Cubic In4Sb3P from first principles

This crystal was derived from InP (F-43m) by replacing 75% of the P by Sb in an ordered pattern.

Method
We optimised the atoms and lattice with plane-wave PBEsol in VASP, keeping the symmetry. We then ran the hybrid HSE06 (PySCF) on the result. For comparison we relaxed it with the machine-learned potential PET-MAD-S 1.6.

Computing times, on virtual CPUs of a shared server
Method | k-points | One run
PBEsol (VASP) | 4×4×4 | not given
HSE06 (PySCF) | 2×2×2 | 19 min on 1 CPU
PET-MAD-S 1.6 | n/a | 1.9 s on 1 CPU
One run is the wall time to compute the 8-atom cell from scratch, at fixed geometry with those k-points, plus any analysis of its bands, orbitals and charges, which differs between methods.

The formation energy's elemental references include orthorhombic P.

Structure
{"space_group": "P-43m (No. 215)", "abc_angstrom": [6.361, 6.361, 6.361], "angles": [90, 90, 90], "sites": [["Sb", "3c", 0, 0.5, 0.5], ["P", "1a", 0, 0, 0], ["In", "4e", 0.2368, 0.2368, 0.2368]]}

In has 1 P at 2.61 and 3 Sb at 2.81 Å.

Properties
Band gap (eV): PBEsol gives 0.00, HSE06 gives 0.24
Formation energy (eV/atom): PBEsol gives −0.073, PET-MAD-S 1.6 gives −0.237
Volume per atom (Å³): PBEsol gives 32.17, PET-MAD-S 1.6 gives 32.45
Bulk modulus (GPa): PBEsol gives 47, PET-MAD-S 1.6 gives 47

It has no band gap in PBEsol.

Stability
At 0 K, PET-MAD-S 1.6 finds no imaginary vibration in a supercell of 64 atoms. Its PBEsol energy of mixing from InP and InSb in the F-43m structure is +33 meV/atom.